Magnetic moments of TmMn6GaGe5 (P6mm)

The starting structure is Materials Project mp-1216795.

Method
VASP relaxed the atoms and the lattice in PBE, with PBE PAW potentials (Mn_pv, Ga_d, Ge_d, Tm_3), a 520 eV cutoff, Gaussian smearing of 0.1 eV and 6×6×3 k-points along the computed cell's own vectors. The spins are collinear and spin–orbit coupling is left out, so no moment has an orbital part. An atom's moment is the part within a sphere round it, so the atoms' moments needn't add up to the cell's. In a test, such moments on V to Ni lay typically 0.2 to 0.4 μB from measured ordered moments. In a test, a search of spin orders like the one below ended with antiparallel spins for three in four known antiferromagnets, and with parallel ones for seven in eight ferromagnets.

Computing times, on virtual CPUs of a shared Intel Xeon server
Method | k-points | Work | Runs | Total CPU time
PBE (VASP) | 6×6×3 | 1 cell of 13 atoms, relaxed | 5 | 3.8 h
A total includes any relaxation, mostly from another method's geometry, and further runs for band edges, spin states, other properties or references, whose cells and meshes can differ.

The 4f electrons of Tm are frozen in the core, as in Tm³⁺, so no computed moment includes theirs. By Hund's rules the free ion has 7 μB, from spin and orbit together, and a crystal's field can lower that. The PBE formation energy is against the pure elements, each relaxed by the same method, and has no fitted corrections. In a test on known compounds, such values lay typically 0.05 eV per atom from measured enthalpies, and over 0.18 in one case of ten. It doesn't show whether the crystal is stable against other compounds.

Structure
The crystal is hexagonal, P6mm (No. 183), with a = 5.162 Å, c = 8.143 Å. These and the sites are of the conventional cell, and the computed one has 13 atoms.

Element | Site | Position | Spin moment in PBE, without the 4f electrons of Tm (μB)
Mn | 3c | 0, 1/2, 0.2501 | 2.07
Mn | 3c | 0, 1/2, 0.7522 | 2.01
Ga | 1a | 0, 0, 0.6530 | −0.09
Ge | 2b | 1/3, 2/3, 0.0002 | −0.11
Ge | 2b | 1/3, 2/3, 0.5031 | −0.11
Ge | 1a | 0, 0, 0.3381 | −0.10
Tm | 1a | 0, 0, 0.9957 | −0.33

Results
Property | Method and value
Net spin moment of the 13-atom cell, without the 4f electrons of Tm | PBE gives 11.32 μB
Formation energy | PBE gives −0.283 eV/atom
Volume | PBE gives 14.46 Å³ per atom

In PBE the state given has parallel spins, and no gap or one of under 0.1 eV. Its spins started with sizes of 4 μB on Mn. The crystal was first relaxed from a start with parallel spins, and two other patterns of signs were then tried at that geometry. The first state is the one given. The nearest other had antiparallel spins that cancel, and lay 25 meV per atom of Mn above it. An order that wasn't tried may lie lower. The relaxation kept the symmetry of the atoms and their starting spins. Any distortions of under 0.02 Å were then averaged out.